Orthorhombic La2AuGe3Si3 from first principles

This crystal was built from La2AgGe3Si3 (Amm2; itself made from Tb2CuGe6 by substitution) by replacing Ag by Au.

Method
PBEsol: plane-wave DFT (VASP), gave the structure
SevenNet-0: machine-learned potential, relaxed for itself

Computing times, on virtual CPUs of a shared server
Method | k-points | One run
PBEsol (VASP) | 8×8×8 | 2.8 min on 6 CPUs
SevenNet-0 | n/a | 1.1 s on 1 CPU
One run is the wall time to compute the 9-atom cell from scratch, at fixed geometry with those k-points, plus any analysis of its bands, orbitals and charges, which differs between methods.

A machine-learned potential finds that this structure, once disturbed, distorts and gains at least 44 meV per atom. The density of states is a broadened average over interpolated bands, and can be 20% or more from the value at the Fermi level itself.

Structure
data_La2AuGe3Si3
_symmetry_space_group_name_H-M 'Amm2'
_symmetry_Int_Tables_number 38
_cell_length_a 4.168
_cell_length_b 4.053
_cell_length_c 22.389
_cell_angle_alpha 90
_cell_angle_beta 90
_cell_angle_gamma 90
loop_
_atom_site_label
_atom_site_fract_x
_atom_site_fract_y
_atom_site_fract_z
Si1 0 0 0.6014
Si2 0.5 0 0.4459
Si3 0.5 0 0.8888
Ge1 0 0 0.7096
Ge2 0.5 0 0.0999
Ge3 0.5 0 0.2097
Au1 0.5 0 0.7801
La1 0 0 0.9971
La2 0 0 0.3366

Properties
Formation energy (eV/atom): PBEsol gives −0.452, SevenNet-0 gives −0.430
Volume per atom (Å³): PBEsol gives 21.01, SevenNet-0 gives 21.91
Density of states at E_F (states/eV per atom): PBEsol gives 0.27

It has no band gap in PBEsol.

Stability
At 0 K, SevenNet-0 finds it unstable, with imaginary vibration at the zone centre (down to 125i cm⁻¹).